Relaxed structures: CaPdGa11

One point defect at a time was put into CaPdGa11: Ga vacancy (10-fold site); Ga vacancy (12-fold site); Ga vacancy (7-fold site). The perfect cell has 26 atoms. Its lattice was held, and the atoms relaxed.

CaPdGa11 (P-1), relaxed in r2SCAN:
{"group": "P-1", "cell": {"a": 5.177, "b": 6.622, "c": 7.869, "alpha": 83.85, "beta": 74.1, "gamma": 66.99}, "sites": [["Ca", "1a", 0, 0, 0], ["Ga", "1b", 0, 0, 0.5], ["Ga", "1c", 0, 0.5, 0], ["Ga", "1e", 0.5, 0.5, 0], ["Ga", "2i", 0.0277, 0.3528, 0.6355], ["Ga", "2i", 0.2619, 0.2199, 0.2333], ["Ga", "2i", 0.3793, 0.6471, 0.6361], ["Ga", "2i", 0.4822, 0.7802, 0.2327], ["Pd", "1f", 0.5, 0, 0.5]]}

CaPdGa11 (P-1), relaxed in PBEsol:
{"group": "P-1", "cell": {"a": 5.164, "b": 6.63, "c": 7.783, "alpha": 83.6, "beta": 73.38, "gamma": 67.08}, "sites": [["Ca", "1a", 0, 0, 0], ["Ga", "1b", 0, 0, 0.5], ["Ga", "1c", 0, 0.5, 0], ["Ga", "1e", 0.5, 0.5, 0], ["Ga", "2i", 0.0211, 0.3533, 0.637], ["Ga", "2i", 0.2707, 0.2166, 0.2276], ["Ga", "2i", 0.3755, 0.6468, 0.6363], ["Ga", "2i", 0.4874, 0.7824, 0.2285], ["Pd", "1f", 0.5, 0, 0.5]]}

A neutral Ga vacancy (10-fold site) in CaPdGa11 (P-1), 26-atom cell, relaxed in r2SCAN:
25
Lattice="2.5871 -6.0957 -0.0793 2.3868 0 7.4985 -7.7614 -6.0957 0.238" pbc="T T T"
Ga 1.294 -3.048 -0.04
Ca 0 0 0
Ca -2.587 -6.096 0.079
Ga -3.881 -3.048 0.119
Ga -3.899 -9.127 0.414
Ga -0.043 -7.387 1.722
Ga -0.161 -4.606 1.824
Ga -5.361 -4.877 2.122
Ga -5.426 -7.523 2.192
Ga -2.71 -8.209 2.813
Ga 2.567 -4.122 2.778
Ga -2.772 -3.907 2.805
Ga -0.104 -2.066 2.883
Pd 1.168 -6.101 3.716
Ga -1.394 -6.096 3.829
Pd -3.956 -6.09 3.941
Ga -2.683 -10.126 4.774
Ga -0.078 -3.982 4.844
Ga -0.016 -8.284 4.852
Ga -5.355 -8.069 4.879
Ga 2.573 -7.314 5.535
Ga 2.638 -4.668 5.466
Ga -2.627 -7.585 5.833
Ga -2.744 -4.805 5.935
Ga 1.112 -3.064 7.243

A neutral Ga vacancy (10-fold site) in CaPdGa11 (P-1), 26-atom cell, relaxed in PBEsol:
25
Lattice="2.5812 -6.1068 -0.0661 2.4167 0 7.3988 -7.7436 -6.1068 0.1983" pbc="T T T"
Ga 1.291 -3.053 -0.033
Ca 0 0 0
Ca -2.581 -6.107 0.066
Ga -3.872 -3.053 0.099
Ga -3.882 -9.151 0.305
Ga -0.022 -7.377 1.647
Ga -0.109 -4.642 1.771
Ga -5.296 -4.891 1.996
Ga -5.356 -7.523 2.094
Ga 2.598 -4.133 2.731
Ga -2.684 -8.247 2.771
Ga -2.73 -3.915 2.756
Ga -0.068 -2.05 2.803
Pd 1.189 -6.118 3.666
Ga -1.373 -6.107 3.765
Pd -3.935 -6.096 3.865
Ga -2.678 -10.164 4.728
Ga -0.016 -8.299 4.775
Ga -5.344 -8.08 4.8
Ga -0.061 -3.966 4.76
Ga 2.61 -4.691 5.437
Ga 2.55 -7.323 5.535
Ga -2.637 -7.572 5.76
Ga -2.724 -4.836 5.884
Ga 1.136 -3.063 7.226

A neutral Ga vacancy (12-fold site) in CaPdGa11 (P-1), 26-atom cell, relaxed in r2SCAN:
25
Lattice="2.5871 -6.0957 -0.0793 2.3868 0 7.4985 -7.7614 -6.0957 0.238" pbc="T T T"
Ga -1.294 -3.048 0.04
Ga -1.542 -9.006 0.326
Ca -2.69 -5.955 0.427
Ga -5.335 -7.483 1.822
Ga 0.019 -7.516 1.853
Ga -5.355 -4.804 1.87
Ga -0.164 -4.637 1.905
Ga -5.296 -10.198 2.406
Ga -0.026 -2.086 2.734
Ga -2.916 -8.327 2.763
Ga -2.802 -3.792 3.199
Pd 1.193 -6.096 3.749
Ga -1.426 -6.169 3.751
Pd -3.981 -6.096 3.908
Ga -3.948 -12.118 3.986
Ga -5.159 -8.399 4.616
Ga -0.175 -4.01 4.844
Ga -2.459 -9.96 4.974
Ga -0.079 -8.089 5.331
Ga 2.368 -4.675 5.646
Ga -0.036 -1.458 5.673
Ga -2.607 -7.387 5.946
Ga -2.627 -4.709 5.994
Ga -3.832 -9.281 7.411
Ca -5.272 -6.236 7.389

A neutral Ga vacancy (12-fold site) in CaPdGa11 (P-1), 26-atom cell, relaxed in PBEsol:
25
Lattice="2.5812 -6.1068 -0.0661 2.4167 0 7.3988 -7.7436 -6.1068 0.1983" pbc="T T T"
Ga -1.291 -3.053 0.033
Ca -0.047 -0.099 0.039
Ga -6.309 -9.281 0.177
Ga -5.067 -7.397 1.656
Ga -5.3 -4.651 1.716
Ga -0.126 -7.488 1.815
Ga -0.161 -4.791 1.794
Ga 2.424 -3.923 2.497
Ga -2.722 -8.249 2.729
Ga -0.118 -2.168 2.688
Ga -2.737 -3.955 2.889
Ga -6.529 -6.083 3.671
Pd 1.208 -6.107 3.699
Pd -3.954 -6.107 3.832
Ga -1.379 -6.13 3.992
Ga -5.171 -8.259 4.774
Ga -0.047 -3.939 4.776
Ga -2.605 -10.071 4.868
Ga -0.008 -8.291 4.902
Ga 2.578 -7.423 5.605
Ga 2.542 -4.725 5.584
Ga -2.608 -7.562 5.948
Ga -2.841 -4.817 6.007
Ga 0.982 -9.039 7.42
Ca -0.118 -6.008 7.426

A neutral Ga vacancy (7-fold site) in CaPdGa11 (P-1), 26-atom cell, relaxed in r2SCAN:
25
Lattice="2.5871 -6.0957 -0.0793 2.3868 0 7.4985 -7.7614 -6.0957 0.238" pbc="T T T"
Ga -0.654 -3.273 0.043
Ca 2.121 -5.856 0.052
Ga -3.578 -9.014 0.693
Ga -5.05 -5.42 1.022
Ga -6.186 -8.209 1.147
Ga -0.521 -7.697 2.016
Ga -0.489 -4.96 2.003
Ga -3.18 -4.505 2.631
Ga -0.548 -2.285 2.715
Ga -5.189 -9.837 2.943
Ga -3.037 -8.097 3.135
Ga -6.284 -6.32 3.199
Pd 1.515 -5.975 3.276
Ga -1.497 -6.108 4.246
Pd -4.077 -6.138 4.555
Ga 0.041 -3.991 4.601
Ga -0.139 -8.308 4.69
Ga -2.796 -10.084 4.867
Ga 2.288 -2.005 5.066
Ga 2.439 -7.291 5.311
Ga 2.53 -4.629 5.398
Ga -2.766 -4.477 6.072
Ga -2.724 -7.714 6.244
Ca 0.121 -6.034 7.117
Ga -0.874 -2.834 7.273

A neutral Ga vacancy (7-fold site) in CaPdGa11 (P-1), 26-atom cell, relaxed in PBEsol:
25
Lattice="2.5812 -6.1068 -0.0661 2.4167 0 7.3988 -7.7436 -6.1068 0.1983" pbc="T T T"
Ca 2.304 -5.896 0.041
Ga -3.691 -9.216 0.561
Ga -6.265 -8.354 1.026
Ga -4.739 -5.926 1.37
Ga -0.288 -4.755 1.817
Ga -0.381 -7.49 1.9
Ga -2.941 -4.187 2.637
Ga 2.457 -3.822 2.662
Ga -0.522 -2.222 2.743
Ga -2.978 -7.998 2.78
Ga -6.486 -6.182 3.249
Pd 1.292 -5.997 3.531
Ga -1.416 -6.115 4.074
Pd -4.056 -6.071 4.241
Ga -2.697 -9.99 4.637
Ga -0.015 -3.945 4.691
Ga -0.122 -8.411 4.769
Ga -5.35 -8.15 4.845
Ga 2.536 -7.376 5.444
Ga 2.664 -4.665 5.423
Ga -2.711 -7.673 6.02
Ga -2.796 -4.814 6.149
Ca 0.2 -6.05 7.05
Ga 1.542 -3.026 7.198
Ga -1.157 -3.01 7.337
